Relaxed structures: S

In pure S at 1 GPa, every S atom was replaced by O, Se or Te. Each began in the structure of S, and the atoms and the lattice relaxed at 1 GPa within its symmetry.

S (P-1), at 1 GPa, relaxed in rev-vdW-DF2 (VASP):
{"group": "P-1", "cell": {"a": 5.236, "b": 9.51, "c": 14.09, "alpha": 96.11, "beta": 99.79, "gamma": 100.2}, "sites": [["S", "2i", 0.0419, 0.8042, 0.5644], ["S", "2i", 0.064, 0.9235, 0.2215], ["S", "2i", 0.0806, 0.526, 0.3855], ["S", "2i", 0.0814, 0.6834, 0.6781], ["S", "2i", 0.0923, 0.307, 0.0952], ["S", "2i", 0.2165, 0.9223, 0.3667], ["S", "2i", 0.2674, 0.5121, 0.0776], ["S", "2i", 0.2726, 0.1694, 0.0172], ["S", "2i", 0.3183, 0.134, 0.4345], ["S", "2i", 0.3538, 0.9017, 0.1412], ["S", "2i", 0.3681, 0.4354, 0.8287], ["S", "2i", 0.4294, 0.3102, 0.7085], ["S", "2i", 0.4616, 0.8943, 0.8776], ["S", "2i", 0.4875, 0.5614, 0.3964]]}

S (P-1), at 1 GPa, relaxed in LDA (Quantum ESPRESSO):
{"group": "P-1", "cell": {"a": 5.028, "b": 9.441, "c": 13.626, "alpha": 80.63, "beta": 79.53, "gamma": 80.21}, "sites": [["S", "2i", 0.0054, 0.3014, 0.9036], ["S", "2i", 0.0837, 0.4285, 0.4014], ["S", "2i", 0.1218, 0.1343, 0.5645], ["S", "2i", 0.1602, 0.9222, 0.6313], ["S", "2i", 0.1608, 0.9203, 0.7821], ["S", "2i", 0.1831, 0.4944, 0.0739], ["S", "2i", 0.221, 0.104, 0.1404], ["S", "2i", 0.2587, 0.8351, 0.0155], ["S", "2i", 0.2657, 0.3034, 0.2905], ["S", "2i", 0.3233, 0.5302, 0.6122], ["S", "2i", 0.4182, 0.3229, 0.6807], ["S", "2i", 0.4337, 0.9005, 0.1222], ["S", "2i", 0.4613, 0.4301, 0.1716], ["S", "2i", 0.4932, 0.1977, 0.5655]]}

Se (P-1), at 1 GPa, relaxed in rev-vdW-DF2 (VASP):
{"group": "P-1", "cell": {"a": 5.593, "b": 9.886, "c": 14.854, "alpha": 103.83, "beta": 93.91, "gamma": 99.33}, "sites": [["Se", "2i", 0.0214, 0.3173, 0.0866], ["Se", "2i", 0.0272, 0.7448, 0.7077], ["Se", "2i", 0.0522, 0.9084, 0.2454], ["Se", "2i", 0.0872, 0.5035, 0.3555], ["Se", "2i", 0.0978, 0.8116, 0.5644], ["Se", "2i", 0.2373, 0.1518, 0.0028], ["Se", "2i", 0.2571, 0.5447, 0.0812], ["Se", "2i", 0.2826, 0.9181, 0.3876], ["Se", "2i", 0.3133, 0.166, 0.4689], ["Se", "2i", 0.3434, 0.3223, 0.6922], ["Se", "2i", 0.3479, 0.452, 0.8508], ["Se", "2i", 0.3608, 0.8958, 0.143], ["Se", "2i", 0.4815, 0.4896, 0.6063], ["Se", "2i", 0.4939, 0.8687, 0.8698]]}

Se (P-1), at 1 GPa, relaxed in LDA (Quantum ESPRESSO):
{"group": "P-1", "cell": {"a": 5.301, "b": 9.826, "c": 14.447, "alpha": 104.47, "beta": 92.69, "gamma": 99.14}, "sites": [["Se", "2i", 0.0094, 0.3127, 0.0929], ["Se", "2i", 0.0196, 0.751, 0.7052], ["Se", "2i", 0.0296, 0.9167, 0.249], ["Se", "2i", 0.0688, 0.4982, 0.3565], ["Se", "2i", 0.0946, 0.8102, 0.5569], ["Se", "2i", 0.2358, 0.5408, 0.082], ["Se", "2i", 0.2366, 0.1484, 0.004], ["Se", "2i", 0.2952, 0.9176, 0.3851], ["Se", "2i", 0.3346, 0.1639, 0.472], ["Se", "2i", 0.3399, 0.8864, 0.1387], ["Se", "2i", 0.3468, 0.4465, 0.8539], ["Se", "2i", 0.3474, 0.3177, 0.6921], ["Se", "2i", 0.4796, 0.4843, 0.6034], ["Se", "2i", 0.4856, 0.8801, 0.8712]]}

Se (P-1), at 1 GPa, relaxed in r2SCAN+D3(BJ) (VASP):
{"group": "P-1", "cell": {"a": 6.028, "b": 9.462, "c": 14.733, "alpha": 101.27, "beta": 98.36, "gamma": 98.28}, "sites": [["Se", "2i", 0.013, 0.7151, 0.7133], ["Se", "2i", 0.0612, 0.3369, 0.0748], ["Se", "2i", 0.0891, 0.8065, 0.5814], ["Se", "2i", 0.0989, 0.9021, 0.2338], ["Se", "2i", 0.1488, 0.5272, 0.3566], ["Se", "2i", 0.2454, 0.1609, 0.0011], ["Se", "2i", 0.247, 0.9037, 0.3886], ["Se", "2i", 0.2754, 0.1512, 0.4678], ["Se", "2i", 0.3019, 0.561, 0.0772], ["Se", "2i", 0.3113, 0.3366, 0.6928], ["Se", "2i", 0.3422, 0.4663, 0.8489], ["Se", "2i", 0.4063, 0.9096, 0.1529], ["Se", "2i", 0.4625, 0.4986, 0.6077], ["Se", "2i", 0.489, 0.8516, 0.8667]]}
